Relaxed structures: WMoSi4

The outermost plane of Si on both faces of a (010) film of WMoSi4 was replaced by Al, Ge or As. The film has 12 atoms in its cell. They relaxed, at the in-plane lattice that an earlier step gave it.

A (010) film of WMoSi4, about 8 Å thick ({001} on the underlying tetragonal axes), relaxed in PBEsol (VASP):
12
Lattice="4.526 0 0 0 4.5237 0 0 0 19.4955" pbc="T T F"
Si 0 0 6.594
Si 2.263 2.262 6.616
Mo 2.263 0 7.838
W 0 2.262 7.814
Si 0 0 9.112
Si 2.263 2.262 9.123
Si 2.263 0 10.373
Si 0 2.262 10.384
W 0 0 11.681
Mo 2.263 2.262 11.658
Si 2.263 0 12.88
Si 0 2.262 12.901

A (010) film of WMoSi4, about 8 Å thick ({001} on the underlying tetragonal axes), with Al for the outermost Si, relaxed in PBEsol (VASP):
12
Lattice="4.526 0 0 0 4.5237 0 0 0 19.3183" pbc="T T F"
Al 0 0 6.365
Al 2.263 2.262 6.373
W 0 2.262 7.735
Mo 2.263 0 7.765
Si 0 0 8.991
Si 2.263 2.262 8.995
Si 2.263 0 10.323
Si 0 2.262 10.328
W 0 0 11.584
Mo 2.263 2.262 11.553
Al 2.263 0 12.945
Al 0 2.262 12.953

A (010) film of WMoSi4, about 8 Å thick ({001} on the underlying tetragonal axes), with Ge for the outermost Si, relaxed in PBEsol (VASP):
12
Lattice="4.526 0 0 0 4.5237 0 0 0 19.3183" pbc="T T F"
Ge 0 0 6.335
Ge 2.263 2.262 6.319
Mo 2.263 0 7.762
W 0 2.262 7.754
Si 0 0 8.998
Si 2.263 2.262 8.999
Si 2.263 0 10.319
Si 0 2.262 10.321
W 0 0 11.564
Mo 2.263 2.262 11.557
Ge 2.263 0 12.999
Ge 0 2.262 12.984

A (010) film of WMoSi4, about 8 Å thick ({001} on the underlying tetragonal axes), with As for the outermost Si, relaxed in PBEsol (VASP):
12
Lattice="4.526 0 0 0 4.5237 0 0 0 19.3183" pbc="T T F"
As 0 0 6.279
As 2.263 2.262 6.276
Mo 2.263 0 7.73
W 0 2.262 7.732
Si 0 0 9.006
Si 2.263 2.262 9.007
Si 2.263 0 10.311
Si 0 2.262 10.312
W 0 0 11.587
Mo 2.263 2.262 11.588
As 2.263 0 13.042
As 0 2.262 13.039
